Monoclinic MgAl2Se3S from first principles

MgAl2Se3S was modelled from MgAl2Se4 (P-42m) by replacing 25% of the Se by S in an ordered pattern.

How was it computed?
The geometry is from r2SCAN (our DFT code, 500 eV cutoff) under symmetry constraints. Single-point runs followed with the hybrid HSE06 (VASP). Values from PBEsol (our DFT code) follow a separate relaxation.

Computing times, on virtual CPUs of a shared AMD EPYC server
Method | k-points | One run
r2SCAN (our DFT code) | 5×5×5 | 66 s on 1 CPU
PBEsol (our DFT code) | 5×5×5 | 51 s on 1 CPU
r2SCAN+D3(BJ)-ATM (our DFT code) | 5×5×5 | 36 s on 1 CPU
HSE06 (VASP) | 3×3×3 | not given
DD-RSH-CAM (VASP) | 3×3×3 | not given
HSE06+BSE (VASP) | 8×8×7 | not given
One run is the wall time to compute the 7-atom cell from scratch, at fixed geometry with those k-points, plus any analysis of its bands, orbitals and charges, which differs between methods. One run of DD-RSH-CAM (VASP) leaves out the run for its permittivity. The time of a method with +BSE in its name includes its semilocal bands and screening, but not the run whose gap it borrows.

The formation energy's elemental references include the S8 molecule.

What does the calculation predict?
Property | Method and value
Band gap (eV) | r2SCAN gives 2.63, HSE06 gives 3.03, PBEsol gives 1.97
Formation energy (eV/atom) | r2SCAN gives −1.208, PBEsol gives −0.993
Volume per atom (Å³) | r2SCAN gives 24.43, PBEsol gives 23.97
Mean static permittivity | r2SCAN gives 7.4, PBEsol gives 8.2
Bulk modulus (GPa) | PBEsol gives 43
Harmonic-mean electron mass (m_e) | r2SCAN gives 0.258, PBEsol gives 0.239

In r2SCAN the gap is indirect; the valence edge is mainly Se p. Excitons were added by the Bethe-Salpeter equation (HSE06+BSE, in VASP), on r2SCAN bands moved rigidly to the gap of HSE06. The equation's k-mesh and limited bands can put its refractive index 5% off, or 10% near the absorption edge. HSE06's gap is often 1 to 3 eV too narrow in a wide-gap crystal, and about 1 eV in a thin film, which puts the excitons too low by as much, and an index up to 15% too high. In HSE06+BSE, the mean refractive index at 589 nm is 2.44.

What is known of its stability?
At 0 K, r2SCAN finds no imaginary vibration at the zone centre. Its r2SCAN energy of mixing from MgAl2Se4 and MgAl2S4 in the P-42m structure is +4 meV/atom.

Where are the atoms?
The crystal is monoclinic (Cm). Its primitive cell in POSCAR format:
MgAl2Se3S
1.0
5.3917 0.0274 -0.0353
0.0274 5.3917 -0.0353
-0.0381 -0.0381 5.8826
Mg Al S Se
1 2 1 3
Direct
0.0058 0.0058 0.006
0.4966 0.0039 0.4956
0.0039 0.4966 0.4956
0.2558 0.2558 0.2724
0.2712 0.7363 0.741
0.7305 0.7305 0.2484
0.7363 0.2712 0.741